Relaxed structures: SnGeO4

In SnGeO4, every Ge atom was replaced by Si or Hf. Each began in the structure of SnGeO4, and the atoms and the lattice relaxed within its symmetry.

SnHfO4 (Pmn21), relaxed in PBEsol (VASP):
{"group": "Pmn2_1", "cell": {"a": 3.203, "b": 9.592, "c": 4.799}, "sites": [["Hf", "2a", 0, 0.3748, 0.0003], ["O", "2a", 0, 0.0258, 0.3071], ["O", "2a", 0, 0.2225, 0.6936], ["O", "2a", 0, 0.5294, 0.3055], ["O", "2a", 0, 0.7225, 0.6954], ["Sn", "2a", 0, 0.8757, 0.9982]]}

SnHfO4 (Pmn21), held on the lattice of SnGeO4, relaxed in PBEsol (VASP):
{"group": "Pmn2_1", "cell": {"a": 3.066, "b": 9.235, "c": 4.574}, "sites": [["Hf", "2a", 0, 0.3746, 0.0013], ["O", "2a", 0, 0.0503, 0.2563], ["O", "2a", 0, 0.2002, 0.7382], ["O", "2a", 0, 0.5507, 0.2609], ["O", "2a", 0, 0.7014, 0.7437], ["Sn", "2a", 0, 0.8761, 0.9996]]}
